Ba3SiAlSn2 (Imm2)

This crystal was derived from Ba3GaAlSn2 (Imm2) by replacing Ga by Si.

Our DFT code relaxed the cell in r2SCAN, with our DFT code's soft PAW datasets, plane waves to 500 eV, Gaussian smearing of 0.1 eV. A copy was also relaxed with PBEsol (our DFT code), the machine-learned potential PET-MAD-S 1.6 and BEEF-vdW (VASP).

Computing times, on virtual CPUs of a shared AMD EPYC server
Method | k-points | One run
r2SCAN (our DFT code) | 8×8×8 | 2.4 min on 1 CPU
PBEsol (our DFT code) | 8×8×8 | 84 s on 1 CPU
BEEF-vdW (VASP) | 8×8×8 | not given
r2SCAN+D3(BJ)-ATM+SOC (our DFT code) | 8×8×8 | 2.6 min on 2 CPUs
HISS+SOC (our DFT code) | 7×7×7 | 4.6 min on 16 CPUs
PET-MAD-S 1.6 | n/a | under 1 s on 1 CPU
One run is the wall time to compute the 7-atom cell from scratch, at fixed geometry with those k-points, plus any analysis of its bands, orbitals and charges, which differs between methods.

BEEF-vdW is a GGA with nonlocal correlation for dispersion forces, fitted with surface chemistry in mind. The density of states is a broadened average over interpolated bands, and can be 20% or more from the value at the Fermi level itself.

Property | r2SCAN | PBEsol | PET-MAD-S 1.6 | BEEF-vdW
Formation energy (eV/atom) | −0.639 | −0.577 | −0.660 | −0.523
Volume per atom (Å³) | 34.64 | 33.09 | 34.58 | 35.11
Bulk modulus (GPa) | 35 | 36 | 34 | n/a
Density of states at E_F (states/eV per atom) | 0.49 | 0.53 | n/a | 0.52
Shear modulus (GPa) | 22 | 21 | 22 | n/a
Debye temperature from elasticity (K) | 217 | 209 | 214 | n/a
Highest phonon at Γ (cm⁻¹) | n/a | 381 | 377 | n/a

It has no band gap in r2SCAN. It has none in HISS+SOC either.

At 0 K, PBEsol finds no imaginary vibration at the zone centre.

data_Ba3SiAlSn2
_symmetry_space_group_name_H-M 'Imm2'
_symmetry_Int_Tables_number 44
_cell_length_a 4.544
_cell_length_b 5.235
_cell_length_c 20.386
_cell_angle_alpha 90
_cell_angle_beta 90
_cell_angle_gamma 90
loop_
_atom_site_label
_atom_site_fract_x
_atom_site_fract_y
_atom_site_fract_z
Al1 0.5 0 0.2586
Si1 0.5 0 0.3798
Sn1 0 0 0.4543
Sn2 0 0 0.1847
Ba1 0 0 0.9973
Ba2 0 0 0.6357
Ba3 0 0.5 0.3233